Computed properties of Sn6Se4S (C2)

This crystal was built from Pb6S5 (C2/m) by replacing Pb by Sn, then replacing 80% of the S by Se in an ordered pattern.

We optimised the atoms and lattice with plane-wave r2SCAN in VASP, keeping the symmetry. We then ran the hybrid HSE06 (VASP) on the result. For comparison we relaxed it with PBEsol (VASP) and the machine-learned potential PET-OMAD-S.

Computing times, on virtual CPUs of a shared Intel Xeon server
Method | k-points | One run
r2SCAN (VASP) | 6×6×5 | not given
r2SCAN (GPAW) | 6×6×5 | 7.2 min on 8 CPUs
PBEsol (VASP) | 6×6×5 | not given
HSE06 (VASP) | 6×6×6 | not given
PET-OMAD-S | n/a | under 1 s on 1 CPU
One run is the wall time to compute the 11-atom cell from scratch, at fixed geometry with those k-points, plus any analysis of its bands, orbitals and charges, which differs between methods. HSE06 (VASP) takes its exact exchange from every second k-point along each axis.

The formation energy's elemental references include the S8 molecule. HSE06 tends to make a metal's bands too wide and its moments too large, so a GGA is often nearer to measurement. The density of states is a broadened average over interpolated bands, and can be 20% or more from the value at the Fermi level itself.

Property | r2SCAN | HSE06 | PBEsol | PET-OMAD-S
Formation energy (eV/atom) | −0.267 | n/a | −0.331 | −0.334
Volume per atom (Å³) | 27.03 | n/a | 25.64 | 25.58
Bulk modulus (GPa) | n/a | n/a | n/a | 40
Density of states within 0.4 eV of E_F (states/eV per atom) | 0.31 | 0.26 | 0.33 | n/a

It has no band gap in r2SCAN, and the states at the Fermi level are mainly Sn p. It has none in HSE06 either.

At 0 K, PET-OMAD-S finds a vibration that is very soft or unstable.

The crystal is monoclinic, C2 (No. 5), with a = 7.012 Å, b = 13.186 Å, c = 6.996 Å, β = 113.2°. Its sites are Se 2a (0, 0.9995, 0), 2a (0, 0.7102, 0), 2b (0, 0.1472, 1/2), 2b (0, 0.8509, 1/2); S 2a (0, 0.2831, 0); Sn 4c (0.228, 0.4991, 0.238), 4c (0.205, 0.3477, 0.743), 4c (0.280, 0.1577, 0.262).